Crystal record: Pt2Ni2Cd3Sn3 (Pm)

The starting structure is that of Ni2In3 (P-3m1), with In replaced by equal parts of Cd and Sn and half of the Ni replaced by Pt in one ordered arrangement.

PBE: plane-wave DFT, gave the structure
MACE-MPA-0: machine-learned potential, relaxed for itself
r2SCAN: meta-GGA DFT, relaxed for itself

Computing times, on virtual CPUs of a shared Intel Xeon (Granite Rapids) server
Method | k-points | One run
PBE | 6×8×4 | 2.9 min on 2 CPUs
r2SCAN | 6×8×4 | 3.1 min on 2 CPUs
MACE-MPA-0 | n/a | under 1 s on 1 CPU
One run is the wall time to compute the 10-atom cell from scratch, at fixed geometry with those k-points, plus any analysis of its bands, orbitals and charges, which differs between methods.

The density of states is a broadened average over interpolated bands, and can be 20% or more from the value at the Fermi level itself. The properties listed below are for a state with no moment on Ni.

The crystal is monoclinic (Pm). Its primitive cell in fractional coordinates:
a, b, c = 5.5, 4.487, 7.919 Å; α, β, γ = 90°, 90.12°, 90°
Ni 0.8563 0 0.6509
Ni 0.8429 0.5 0.1889
Cd 0.6645 0.5 0.8611
Cd 0.9986 0 0.9994
Cd 0.336 0.5 0.1538
Sn 0.3803 0 0.6733
Sn 0.6422 0 0.3047
Sn 0.964 0.5 0.5019
Pt 0.1617 0.5 0.8105
Pt 0.1535 0 0.3554

At 0 K, MACE-MPA-0 finds no imaginary vibration in a supercell of 40 atoms.

Property | PBE | MACE-MPA-0 | r2SCAN
Formation energy (eV/atom) | −0.247 | −0.248 | −0.259
Volume per atom (Å³) | 19.54 | 19.55 | 18.90
Bulk modulus (GPa) | n/a | 85 | n/a
Density of states within 0.4 eV of E_F (states/eV per atom) | 0.35 | n/a | 0.30

It has no band gap in PBE.